Computed properties of ZrTiSnS6 (R3)

The starting structure is that of SnS2 (P-3m1), with 1/3 of the Sn replaced by Zr and 1/3 of the Sn replaced by Ti in one ordered arrangement.

We optimised the atoms and lattice with plane-wave rVV10 in our DFT code, keeping the symmetry. We then ran the hybrid HSE06+D3(BJ) (our DFT code) on the result. For comparison we relaxed it with r2SCAN+D3(BJ) (VASP).

Computing times, on virtual CPUs of a shared AMD EPYC server
Method | k-points | One run
rVV10 (our DFT code) | 5×5×5 | 30 s on 1 CPU
r2SCAN+D3(BJ) (VASP) | 5×5×5 | not given
TASK (VASP) | 5×5×5 | not given
HISS (our DFT code) | 3×3×3 | 66 s on 1 CPU
HSE06+D3(BJ) (our DFT code) | 3×3×3 | 53 s on 1 CPU
One run is the wall time to compute the 9-atom cell from scratch, at fixed geometry with those k-points, plus any analysis of its bands, orbitals and charges, which differs between methods. Semilocal runs correct the energies, forces and stresses of HISS (our DFT code) and HSE06+D3(BJ) (our DFT code) for a coarse k-mesh, and a single run's time leaves them out.

The formation energy's elemental references include the S8 molecule. The HSE06+D3(BJ) k-mesh is coarse, which can put its gap about 0.05 eV off. The geometry comes from the rVV10 functional, which tends to make lattice constants too large, by up to about 3%.

Property | rVV10 | HSE06+D3(BJ) | r2SCAN+D3(BJ)
Band gap (eV) | 0.22 | 0.98 | 0.59
Formation energy (eV/atom) | −1.148 | n/a | −1.273
Volume per atom (Å³) | 22.34 | n/a | 21.76
Bulk modulus (GPa) | 36 | n/a | n/a
Harmonic-mean electron mass (m_e) | n/a | 0.715 | 0.769
Harmonic-mean hole mass (m_e) | n/a | 0.70 | 0.77

The hybrid HISS in our DFT code disagrees on the band gap, giving 1.33 eV.

At 0 K, rVV10 finds no imaginary vibration at the zone centre.

The crystal is trigonal (R3). Its primitive cell in extended XYZ format, in Å:
9
Lattice="3.1557 1.822 5.8275 -3.1557 1.822 5.8275 0 -3.6439 5.8275" pbc="T T T"
S -1.136 -1.839 7.284
S 0.999 -1.712 10.197
S 2.16 -0.065 7.284
S -1.982 -0.009 10.197
S -1.024 1.903 7.284
S 0.983 1.721 10.197
Ti 0 0 11.777
Zr 0 0 17.411
Sn 0 0 5.783